Relaxed structures: Ge10Si5C

In Ge10Si5C, one Ge atom in 20 (site 3 of 10) was replaced by Al, P or In. All runs used one cell of 32 atoms, in which the atoms and the lattice relaxed.

Ge10Si5C (Pm), relaxed in HSE06:
{"group": "Pm", "cell": {"a": 6.676, "b": 3.839, "c": 12.722, "beta": 90.21}, "sites": [["C", "1b", 0.1669, 0.5, 0.4706], ["Ge", "1a", 0.3257, 0, 0.0379], ["Ge", "1a", 0.3277, 0, 0.231], ["Ge", "1a", 0.657, 0, 0.7731], ["Ge", "1a", 0.6623, 0, 0.9677], ["Ge", "1a", 0.6729, 0, 0.2817], ["Ge", "1b", 0.1635, 0.5, 0.3088], ["Ge", "1b", 0.1735, 0.5, 0.7804], ["Ge", "1b", 0.8387, 0.5, 0.7122], ["Ge", "1b", 0.8411, 0.5, 0.0339], ["Ge", "1b", 0.867, 0.5, 0.5208], ["Si", "1a", 0.3018, 0, 0.5173], ["Si", "1a", 0.324, 0, 0.7054], ["Si", "1a", 0.6658, 0, 0.4677], ["Si", "1b", 0.1693, 0.5, 0.9682], ["Si", "1b", 0.8428, 0.5, 0.2231]]}

Ge10Si5C (Pm), relaxed in HSEsol:
{"group": "Pm", "cell": {"a": 6.627, "b": 3.809, "c": 12.635, "beta": 90.22}, "sites": [["C", "1a", 0.167, 0, 0.4707], ["Ge", "1a", 0.1637, 0, 0.3089], ["Ge", "1a", 0.1737, 0, 0.7805], ["Ge", "1a", 0.839, 0, 0.7122], ["Ge", "1a", 0.8407, 0, 0.0337], ["Ge", "1a", 0.8674, 0, 0.521], ["Ge", "1b", 0.326, 0.5, 0.0383], ["Ge", "1b", 0.3279, 0.5, 0.231], ["Ge", "1b", 0.6572, 0.5, 0.7732], ["Ge", "1b", 0.662, 0.5, 0.9675], ["Ge", "1b", 0.6729, 0.5, 0.2818], ["Si", "1a", 0.1693, 0, 0.9682], ["Si", "1a", 0.843, 0, 0.2229], ["Si", "1b", 0.3006, 0.5, 0.5169], ["Si", "1b", 0.324, 0.5, 0.7052], ["Si", "1b", 0.6656, 0.5, 0.468]]}

Al substituting for Ge (site 3 of 10) in Ge10Si5C (Pm), 1 in 20, relaxed in r2SCAN:
32
Lattice="0 7.6275 0 -6.6794 3.8137 -0.0145 0.0274 -3.8137 12.7797" pbc="T T T"
Ge -2.258 1.908 0.424
Si -5.554 3.814 0.4
Ge -2.258 5.72 0.424
Si -5.555 7.627 0.407
Ge -5.519 3.814 2.784
Ge -5.522 7.627 2.794
Ge -2.285 1.902 2.888
Ge -2.285 5.725 2.888
Ge -1.059 0 3.7
Si -4.501 1.911 3.749
Ge -1.074 3.814 3.674
Si -4.501 5.716 3.749
Ge -0.87 0 6.14
Si -4.645 1.87 6.14
Ge -0.873 3.814 6.097
Si -4.645 5.757 6.14
C -5.54 7.627 6.68
Si -2.218 1.907 6.818
C -5.551 3.814 6.778
Si -2.218 5.72 6.818
Al -5.592 7.627 8.696
Ge -5.548 3.814 8.847
Ge -2.179 1.929 9.189
Ge -2.179 5.699 9.189
Si -1.031 0 9.926
Ge -4.476 1.858 9.85
Ge -4.476 5.77 9.85
Si -1.003 3.814 9.96
Ge -1.034 0 12.333
Ge -4.469 1.913 12.285
Ge -1.043 3.814 12.344
Ge -4.469 5.714 12.285

Al substituting for Ge (site 3 of 10) in Ge10Si5C (Pm), 1 in 20, relaxed in PBEsol:
32
Lattice="0 7.6085 0 -6.6636 3.8043 -0.0173 0.0328 -3.8043 12.766" pbc="T T T"
Ge -2.26 1.904 0.426
Si -5.535 3.804 0.4
Ge -2.26 5.705 0.426
Si -5.542 7.609 0.412
Ge -5.499 3.804 2.777
Ge -5.501 7.609 2.794
Ge -2.29 1.896 2.889
Ge -2.29 5.713 2.889
Ge -1.052 0 3.703
Ge -1.07 3.804 3.671
Si -4.496 1.909 3.766
Si -4.496 5.699 3.766
Ge -0.857 0 6.143
Ge -0.864 3.804 6.093
Si -4.65 1.873 6.151
Si -4.65 5.736 6.151
C -5.522 7.609 6.646
Si -2.22 1.903 6.805
C -5.526 3.804 6.758
Si -2.22 5.706 6.805
Al -5.574 7.609 8.653
Ge -5.516 3.804 8.818
Ge -2.161 1.927 9.179
Ge -2.161 5.681 9.179
Ge -4.463 1.843 9.826
Ge -4.463 5.765 9.826
Si -1.007 0 9.908
Si -0.974 3.804 9.953
Ge -1.025 0 12.315
Ge -4.459 1.911 12.258
Ge -1.032 3.804 12.334
Ge -4.459 5.698 12.258

Al substituting for Ge (site 3 of 10) in Ge10Si5C (Pm), 1 in 20, relaxed in HSE06:
32
Lattice="0 7.6186 0 -6.6902 3.8093 -0.016 0.0304 -3.8093 12.7876" pbc="T T T"
Ge -2.262 1.905 0.424
Si -5.563 3.809 0.401
Ge -2.262 5.714 0.424
Si -5.566 7.619 0.408
Ge -5.531 3.809 2.786
Ge -5.534 7.619 2.797
Ge -2.294 1.9 2.891
Ge -2.294 5.719 2.891
Ge -1.061 0 3.705
Ge -1.077 3.809 3.678
Si -4.51 1.91 3.753
Si -4.51 5.709 3.753
Ge -0.867 0 6.148
Si -4.651 1.871 6.144
Ge -0.867 3.809 6.104
Si -4.651 5.747 6.144
C -5.548 7.619 6.674
Si -2.22 1.907 6.825
C -5.559 3.809 6.775
Si -2.22 5.712 6.825
Al -5.606 7.619 8.686
Ge -5.556 3.809 8.836
Ge -2.18 1.929 9.198
Ge -2.18 5.69 9.198
Si -1.025 0 9.927
Ge -4.477 1.853 9.855
Ge -4.477 5.765 9.855
Si -0.993 3.809 9.964
Ge -1.03 0 12.338
Ge -4.473 1.911 12.293
Ge -4.473 5.707 12.293
Ge -1.037 3.809 12.35

Al substituting for Ge (site 3 of 10) in Ge10Si5C (Pm), 1 in 20, relaxed in HSEsol:
32
Lattice="0 7.5583 0 -6.6426 3.7791 -0.016 0.0303 -3.7791 12.7027" pbc="T T T"
Ge -2.25 1.891 0.424
Si -5.526 3.779 0.396
Ge -2.25 5.667 0.424
Si -5.526 7.558 0.407
Ge -5.493 3.779 2.763
Ge -5.493 7.558 2.778
Ge -2.277 1.885 2.872
Ge -2.277 5.674 2.872
Ge -1.052 0 3.68
Si -4.478 1.897 3.73
Ge -1.067 3.779 3.652
Si -4.478 5.662 3.73
Ge -0.856 0 6.105
Si -4.624 1.862 6.107
Ge -0.856 3.779 6.059
Si -4.624 5.697 6.107
C -5.509 7.558 6.623
C -5.516 3.779 6.731
Si -2.204 1.892 6.776
Si -2.204 5.666 6.776
Al -5.564 7.558 8.628
Ge -5.515 3.779 8.78
Ge -2.164 1.914 9.134
Ge -2.164 5.644 9.134
Ge -4.444 1.84 9.79
Ge -4.444 5.718 9.79
Si -1.017 0 9.864
Si -0.985 3.779 9.904
Ge -4.44 1.896 12.207
Ge -4.44 5.662 12.207
Ge -1.024 0 12.259
Ge -1.035 3.779 12.274

P substituting for Ge (site 3 of 10) in Ge10Si5C (Pm), 1 in 20, relaxed in r2SCAN:
32
Lattice="0.0483 7.8151 -0.0597 -6.5973 3.8659 -0.0308 -0.0223 -4.0051 12.6746" pbc="T T T"
Ge -2.176 1.97 0.373
Si -5.482 3.915 0.351
Ge -2.228 5.846 0.382
Si -5.427 7.795 0.362
Ge -5.456 3.959 2.724
Ge -2.198 1.982 2.84
Ge -5.35 7.855 2.769
Ge -2.247 5.821 2.881
Ge -1.094 -0.014 3.607
Si -4.421 2.065 3.676
Ge -0.983 3.904 3.661
Si -4.47 5.87 3.759
Ge -0.954 -0.013 6.035
Si -4.557 2.355 6.004
Ge -0.826 3.798 6.111
Si -4.686 5.719 6.173
C -5.492 3.951 6.635
Si -2.284 1.972 6.66
Si -2.166 5.775 6.676
C -5.688 7.113 6.962
Ge -5.531 3.796 8.681
P -5.554 7.48 8.691
Ge -2.198 1.842 9.011
Ge -2.077 5.779 9.032
Ge -4.534 1.744 9.599
Ge -4.392 5.692 9.735
Si -1.057 -0.062 9.816
Si -1.034 3.767 9.792
Ge -4.484 1.831 12.096
Ge -1.044 -0.071 12.221
Ge -1.054 3.781 12.194
Ge -4.424 5.753 12.181

P substituting for Ge (site 3 of 10) in Ge10Si5C (Pm), 1 in 20, relaxed in PBEsol:
32
Lattice="0.0455 7.8119 -0.0544 -6.5795 3.8666 -0.0278 -0.0216 -3.9951 12.6389" pbc="T T T"
Ge -2.17 1.972 0.379
Si -5.462 3.921 0.352
Ge -2.242 5.844 0.394
Si -5.401 7.79 0.365
Ge -5.42 3.957 2.72
Ge -2.193 1.978 2.844
Ge -5.312 7.859 2.762
Ge -2.247 5.815 2.89
Ge -1.079 -0.019 3.6
Si -4.409 2.063 3.708
Ge -0.966 3.899 3.653
Si -4.467 5.87 3.773
Ge -0.952 0.005 6.029
Si -4.618 2.309 6.047
Ge -0.812 3.812 6.1
Si -4.685 5.709 6.173
Si -2.301 1.99 6.616
C -5.495 3.962 6.619
Si -2.168 5.782 6.644
C -5.678 7.111 6.95
Ge -5.516 3.818 8.65
P -5.535 7.484 8.673
Ge -2.178 1.856 8.969
Ge -2.052 5.79 9.004
Ge -4.524 1.751 9.53
Ge -4.367 5.701 9.705
Si -1.047 -0.043 9.796
Si -1.022 3.775 9.77
Ge -4.482 1.84 12.025
Ge -4.417 5.762 12.146
Ge -1.041 -0.056 12.196
Ge -1.057 3.782 12.171

P substituting for Ge (site 3 of 10) in Ge10Si5C (Pm), 1 in 20, relaxed in HSE06:
32
Lattice="0.0514 7.8216 -0.06 -6.5981 3.8665 -0.0314 -0.0229 -4.0089 12.6636" pbc="T T T"
Ge -2.181 1.969 0.375
Si -5.481 3.912 0.355
Ge -2.231 5.849 0.378
Si -5.426 7.795 0.356
Ge -5.453 3.951 2.731
Ge -2.208 1.978 2.849
Ge -5.354 7.848 2.764
Ge -2.25 5.823 2.88
Ge -1.096 -0.019 3.603
Si -4.434 2.046 3.684
Ge -0.988 3.903 3.655
Si -4.472 5.868 3.759
Ge -0.945 -0.011 6.032
Si -4.577 2.343 6.024
Ge -0.815 3.803 6.107
Si -4.685 5.73 6.17
C -5.5 3.959 6.626
Si -2.272 1.978 6.651
Si -2.159 5.782 6.665
C -5.659 7.16 6.939
Ge -5.536 3.804 8.662
P -5.541 7.502 8.68
Ge -2.191 1.839 9.003
Ge -2.072 5.78 9.022
Ge -4.535 1.746 9.576
Ge -4.392 5.701 9.717
Si -1.056 -0.068 9.809
Si -1.023 3.768 9.781
Ge -4.489 1.824 12.078
Ge -1.046 -0.075 12.215
Ge -1.05 3.781 12.188
Ge -4.426 5.752 12.167

P substituting for Ge (site 3 of 10) in Ge10Si5C (Pm), 1 in 20, relaxed in HSEsol:
32
Lattice="0.0466 7.7602 -0.0553 -6.548 3.8399 -0.0289 -0.0209 -3.9706 12.572" pbc="T T T"
Ge -2.168 1.953 0.378
Si -5.439 3.881 0.356
Ge -2.22 5.804 0.38
Si -5.387 7.734 0.354
Ge -5.408 3.917 2.716
Ge -5.313 7.787 2.742
Ge -2.191 1.961 2.831
Ge -2.232 5.778 2.859
Ge -1.084 -0.019 3.578
Ge -0.98 3.872 3.626
Si -4.401 2.023 3.669
Si -4.438 5.824 3.733
Ge -0.941 -0.005 5.99
Si -4.567 2.301 6.003
Ge -0.808 3.78 6.059
Si -4.648 5.69 6.128
Si -2.26 1.967 6.599
C -5.468 3.934 6.587
Si -2.144 5.742 6.617
C -5.604 7.136 6.883
Ge -5.496 3.789 8.607
P -5.493 7.466 8.625
Ge -2.171 1.835 8.938
Ge -2.057 5.742 8.961
Ge -4.497 1.75 9.507
Ge -4.359 5.67 9.649
Si -1.049 -0.058 9.746
Si -1.015 3.748 9.718
Ge -4.456 1.816 11.986
Ge -1.043 -0.068 12.133
Ge -1.049 3.758 12.109
Ge -4.394 5.715 12.078

In substituting for Ge (site 3 of 10) in Ge10Si5C (Pm), 1 in 20, relaxed in r2SCAN:
32
Lattice="0 7.6659 0 -6.6985 3.8329 -0.0133 0.025 -3.8329 12.8609" pbc="T T T"
Ge -2.256 1.922 0.447
Si -5.571 3.833 0.385
Ge -2.256 5.744 0.447
Si -5.585 7.666 0.442
Ge -5.54 3.833 2.783
Ge -5.551 7.666 2.832
Ge -2.289 1.908 2.91
Ge -2.289 5.758 2.91
Ge -1.062 0 3.719
Si -4.515 1.929 3.748
Ge -1.099 3.833 3.684
Si -4.515 5.737 3.748
Si -4.653 1.861 6.138
Ge -0.882 3.833 6.101
Si -4.653 5.805 6.138
Ge -0.871 0 6.174
C -5.542 7.666 6.585
Si -2.219 1.915 6.844
C -5.57 3.833 6.81
Si -2.219 5.751 6.844
In -5.603 7.666 8.808
Ge -5.588 3.833 8.883
Ge -2.178 1.928 9.227
Ge -2.178 5.738 9.227
Si -1.042 0 10
Ge -4.441 1.977 9.978
Ge -4.441 5.689 9.978
Si -1.106 3.833 10.082
Ge -1.044 0 12.422
Ge -4.477 1.942 12.407
Ge -4.477 5.724 12.407
Ge -1.067 3.833 12.454

In substituting for Ge (site 3 of 10) in Ge10Si5C (Pm), 1 in 20, relaxed in PBEsol:
32
Lattice="0 7.651 0 -6.6775 3.8255 -0.0157 0.0296 -3.8255 12.8442" pbc="T T T"
Si -5.55 3.826 0.378
Ge -2.253 1.922 0.452
Ge -2.253 5.729 0.452
Si -5.566 7.651 0.453
Ge -5.517 3.826 2.77
Ge -5.524 7.651 2.837
Ge -2.291 1.904 2.914
Ge -2.291 5.748 2.914
Ge -1.054 0 3.719
Ge -1.094 3.826 3.684
Si -4.508 1.93 3.765
Si -4.508 5.721 3.765
Ge -0.869 3.826 6.101
Ge -0.858 0 6.17
Si -4.662 1.871 6.15
Si -4.662 5.78 6.15
C -5.519 7.651 6.565
Si -2.221 1.912 6.82
C -5.538 3.826 6.784
Si -2.221 5.739 6.82
Ge -5.559 3.826 8.843
In -5.576 7.651 8.774
Ge -2.155 1.922 9.203
Ge -2.155 5.729 9.203
Si -1.017 0 9.983
Ge -4.423 1.974 9.955
Ge -4.423 5.677 9.955
Si -1.086 3.826 10.071
Ge -1.031 0 12.401
Ge -4.461 1.943 12.381
Ge -1.061 3.826 12.441
Ge -4.461 5.709 12.381

In substituting for Ge (site 3 of 10) in Ge10Si5C (Pm), 1 in 20, relaxed in HSE06:
32
Lattice="0 7.6564 0 -6.7102 3.8282 -0.0154 0.029 -3.8282 12.8675" pbc="T T T"
Ge -2.26 1.92 0.446
Si -5.582 3.828 0.383
Ge -2.26 5.736 0.446
Si -5.595 7.656 0.443
Ge -5.553 3.828 2.783
Ge -5.562 7.656 2.835
Ge -2.296 1.906 2.914
Ge -2.296 5.751 2.914
Ge -1.065 0 3.723
Ge -1.101 3.828 3.687
Si -4.525 1.928 3.75
Si -4.525 5.729 3.75
Si -4.661 1.862 6.14
Ge -0.875 3.828 6.107
Si -4.661 5.794 6.14
Ge -0.868 0 6.18
C -5.552 7.656 6.584
Si -2.222 1.915 6.85
C -5.579 3.828 6.806
Si -2.222 5.741 6.85
In -5.611 7.656 8.801
Ge -5.6 3.828 8.871
Ge -2.178 1.93 9.234
Ge -2.178 5.727 9.234
Si -1.038 0 10.001
Ge -4.442 1.976 9.982
Ge -4.442 5.68 9.982
Si -1.091 3.828 10.084
Ge -1.038 0 12.426
Ge -4.48 1.94 12.414
Ge -4.48 5.717 12.414
Ge -1.063 3.828 12.461

In substituting for Ge (site 3 of 10) in Ge10Si5C (Pm), 1 in 20, relaxed in HSEsol:
32
Lattice="0 7.5948 0 -6.6599 3.7974 -0.0158 0.0298 -3.7974 12.7774" pbc="T T T"
Ge -2.247 1.905 0.445
Si -5.541 3.797 0.376
Ge -2.247 5.69 0.445
Si -5.554 7.595 0.441
Ge -5.512 3.797 2.757
Ge -5.52 7.595 2.815
Ge -2.279 1.89 2.893
Ge -2.279 5.705 2.893
Ge -1.055 0 3.696
Si -4.492 1.914 3.727
Ge -1.092 3.797 3.662
Si -4.492 5.68 3.727
Ge -0.856 0 6.134
Si -4.631 1.856 6.103
Ge -0.865 3.797 6.063
Si -4.631 5.739 6.103
C -5.512 7.595 6.538
Si -2.204 1.9 6.798
C -5.531 3.797 6.759
Si -2.204 5.695 6.798
In -5.565 7.595 8.74
Ge -5.554 3.797 8.811
Ge -2.16 1.914 9.168
Ge -2.16 5.681 9.168
Si -1.027 0 9.933
Ge -4.407 1.959 9.909
Ge -4.407 5.636 9.909
Si -1.079 3.797 10.016
Ge -1.032 0 12.341
Ge -4.445 1.925 12.321
Ge -4.445 5.67 12.321
Ge -1.058 3.797 12.376
